Relaxed structures: HgTe

In HgTe, a fraction x of the Hg atoms was replaced by Mg. Every composition used one cell of 8 atoms with 4 of these sites, and the atoms and the lattice relaxed.

MgHg3Te4 (P-43m), relaxed in LDA (GPAW):
{"group": "P-43m", "cell": {"a": 6.412}, "sites": [["Hg", "3c", 0, 0.5, 0.5], ["Mg", "1a", 0, 0, 0], ["Te", "4e", 0.2483, 0.2483, 0.2483]]}

MgHgTe2 (P-4m2), relaxed in SOGGA (VASP):
{"group": "P-4m2", "cell": {"a": 4.584, "c": 6.398}, "sites": [["Hg", "1c", 0.5, 0.5, 0.5], ["Mg", "1a", 0, 0, 0], ["Te", "2g", 0, 0.5, 0.7541]]}

MgHgTe2 (P-4m2), relaxed in r2SCAN+rVV10 (VASP):
{"group": "P-4m2", "cell": {"a": 4.611, "c": 6.423}, "sites": [["Hg", "1c", 0.5, 0.5, 0.5], ["Mg", "1a", 0, 0, 0], ["Te", "2g", 0, 0.5, 0.7575]]}

MgTe (F-43m), relaxed in SOGGA (VASP):
{"group": "F-43m", "cell": {"a": 6.426}, "sites": [["Mg", "4a", 0, 0, 0], ["Te", "4c", 0.25, 0.25, 0.25]]}
